Relaxed structures: InAlBAs3

In InAlBAs3, every As atom was replaced by P or Sb. Each began in the structure of InAlBAs3, and the atoms and the lattice relaxed within its symmetry.

InAlBAs3 (Cm), relaxed in PBEsol:
{"group": "Cm", "cell": {"a": 12.904, "b": 3.822, "c": 5.62, "beta": 115.68}, "sites": [["Al", "2a", 0.3392, 0, 0.3396], ["As", "2a", 0.1514, 0, 0.9564], ["As", "2a", 0.3586, 0.5, 0.623], ["As", "2a", 0.4904, 0, 0.1827], ["B", "2a", 0.4984, 0.5, 0.9911], ["In", "2a", 0.162, 0.5, 0.6572]]}

InAlBSb3 (Cm), relaxed in PBEsol:
{"group": "Cm", "cell": {"a": 13.984, "b": 4.145, "c": 6.066, "beta": 115.6}, "sites": [["Al", "2a", 0.3385, 0, 0.3381], ["B", "2a", 0.4986, 0.5, 0.9944], ["In", "2a", 0.1625, 0.5, 0.6574], ["Sb", "2a", 0.1515, 0, 0.9493], ["Sb", "2a", 0.3564, 0.5, 0.6222], ["Sb", "2a", 0.4925, 0, 0.1886]]}

InAlBP3 (Cm), held on the lattice of InAlBAs3, relaxed in r2SCAN:
{"group": "Cm", "cell": {"a": 12.947, "b": 3.847, "c": 5.63, "beta": 115.66}, "sites": [["Al", "2a", 0.3395, 0, 0.3419], ["B", "2a", 0.4984, 0.5, 0.9831], ["In", "2a", 0.1619, 0.5, 0.6616], ["P", "2a", 0.1504, 0, 0.9567], ["P", "2a", 0.3593, 0.5, 0.6229], ["P", "2a", 0.4904, 0, 0.1838]]}

InAlBP3 (Cm), held on the lattice of InAlBAs3, relaxed in PBEsol:
{"group": "Cm", "cell": {"a": 12.903, "b": 3.824, "c": 5.617, "beta": 115.67}, "sites": [["Al", "2a", 0.3397, 0, 0.3416], ["B", "2a", 0.4985, 0.5, 0.9846], ["In", "2a", 0.1617, 0.5, 0.6607], ["P", "2a", 0.1497, 0, 0.9563], ["P", "2a", 0.3598, 0.5, 0.6255], ["P", "2a", 0.4907, 0, 0.1814]]}
